Relaxed structures: TaMoSTe3

Shear strain was applied to TaMoSTe3 between [1-100] and [0001]. The strain is the decrease of the right angle between them, in hundredths of a radian. Indices refer to the conventional cell of the ordered crystal (P3m1). Only the atoms relaxed in the strained cells.

TaMoSTe3 (P3m1), +0.75% shear strain between [1-100] and [0001], relaxed in rev-vdW-DF2 (VASP):
{"group": "Cm", "cell": {"a": 6.08, "b": 3.51, "c": 13.624, "beta": 90.43}, "sites": [["Mo", "2a", 0.3347, 0, 0.2577], ["S", "2a", 0.3305, 0, 0.6247], ["Ta", "2a", 0.1651, 0.5, 0.7298], ["Te", "2a", 0.1659, 0.5, 0.1235], ["Te", "2a", 0.1701, 0.5, 0.3917], ["Te", "2a", 0.3338, 0, 0.8726]]}

TaMoSTe3 (P3m1), +1.5% shear strain between [1-100] and [0001], relaxed in rev-vdW-DF2 (VASP):
{"group": "Cm", "cell": {"a": 6.08, "b": 3.51, "c": 13.624, "beta": 90.86}, "sites": [["Mo", "2a", 0.3372, 0, 0.2576], ["S", "2a", 0.3263, 0, 0.6248], ["Ta", "2a", 0.1623, 0.5, 0.7298], ["Te", "2a", 0.1662, 0.5, 0.1235], ["Te", "2a", 0.1747, 0.5, 0.3917], ["Te", "2a", 0.3333, 0, 0.8727]]}

TaMoSTe3 (P3m1), +2.25% shear strain between [1-100] and [0001], relaxed in rev-vdW-DF2 (VASP):
{"group": "Cm", "cell": {"a": 6.08, "b": 3.51, "c": 13.625, "beta": 91.29}, "sites": [["Mo", "2a", 0.3394, 0, 0.2576], ["S", "2a", 0.3224, 0, 0.6248], ["Ta", "2a", 0.1597, 0.5, 0.7298], ["Te", "2a", 0.1663, 0.5, 0.1235], ["Te", "2a", 0.1792, 0.5, 0.3916], ["Te", "2a", 0.3329, 0, 0.8727]]}
